Nd5Mn2B2C5 (Cmmm)

The starting structure is that of Lu5Re2C7 (Cmmm), with Lu replaced by Nd, Re replaced by Mn, and the C on one of its sites replaced by B.

VASP relaxed the atoms and the lattice in PBE, with PBE PAW potentials (B, C, Mn_pv, Nd_3), a 520 eV cutoff, Gaussian smearing of 0.1 eV and 8×3×2 k-points along the computed cell's own vectors. The spins are collinear and spin–orbit coupling is left out, so no moment has an orbital part. An atom's moment is the part within a sphere round it, so the atoms' moments needn't add up to the cell's. In a test, such moments on V to Ni lay typically 0.2 to 0.4 μB from measured ordered moments. In a test, a search of spin orders like the one below ended with antiparallel spins for three in four known antiferromagnets, and with parallel ones for seven in eight ferromagnets.

Computing times, on virtual CPUs of a shared Intel Xeon server
Method | k-points | Work | Runs | Total CPU time
PBE (VASP) | 8×3×2 | 1 cell of 28 atoms, relaxed | 9 | 7.5 h
A total includes any relaxation, mostly from another method's geometry, and further runs for band edges, spin states, other properties or references, whose cells and meshes can differ.

The 4f electrons of Nd are frozen in the core, as in Nd³⁺, so no computed moment includes theirs. By Hund's rules the free ion has 3.27 μB, from spin and orbit together, and a crystal's field can lower that. The PBE formation energy is against the pure elements, each relaxed by the same method, and has no fitted corrections. In a test on known compounds, such values lay typically 0.05 eV per atom from measured enthalpies, and over 0.18 in one case of ten. It doesn't show whether the crystal is stable against other compounds.

The crystal is orthorhombic (Cmmm). Its 28-atom cell in extended XYZ format, in Å:
28
Lattice="0 0 -3.5856 -8.1088 0 0 0 15.3483 0" pbc="T T T"
B -6.673 0 0
B -1.436 0 0
B -2.618 7.674 0
B -5.49 7.674 0
C 0 0 0
C -4.054 2.197 -1.793
C -4.054 13.151 -1.793
C -6.082 11.511 0
C -6.082 3.837 0
C -4.054 7.674 0
C 0 9.871 -1.793
C 0 5.477 -1.793
C -2.027 3.837 0
C -2.027 11.511 0
Mn -4.054 3.22 0
Mn -4.054 12.128 0
Mn 0 10.894 0
Mn 0 4.454 0
Nd -6.481 13.258 -1.793
Nd -1.627 2.09 -1.793
Nd -6.481 2.09 -1.793
Nd -1.627 13.258 -1.793
Nd -4.054 0 0
Nd -2.427 5.584 -1.793
Nd -5.682 9.764 -1.793
Nd -2.427 9.764 -1.793
Nd -5.682 5.584 -1.793
Nd 0 7.674 0

Spin moments in μB, without the 4f electrons of Nd, in the same order of atoms:
PBE: 0.00 0.00 0.00 0.00 0.00 −0.09 0.09 0.09 −0.09 0.00 0.09 −0.09 −0.09 0.09 1.98 −1.98 −1.98 1.98 0.01 −0.01 −0.01 0.01 0.00 −0.01 0.01 0.01 −0.01 0.00

Net spin moment of the 28-atom cell, without the 4f electrons of Nd: PBE gives 0.00 μB
Formation energy: PBE gives −0.003 eV/atom
Volume: PBE gives 15.94 Å³ per atom

In PBE the state given has antiparallel spins that cancel, and no gap or one of under 0.1 eV. Its spins started with sizes of 4 μB on Mn. The cell was doubled to hold this order. The crystal was first relaxed from a start with parallel spins, and two other patterns of signs were then tried at that geometry. The lower lay 10 meV per atom of Mn below the first state, so it was relaxed in its turn and is the one given. The first had parallel spins, with a net moment of 6.42 μB for this cell. An order that wasn't tried may lie lower. The relaxation kept the symmetry of the atoms and their starting spins. Any distortions of under 0.02 Å were then averaged out.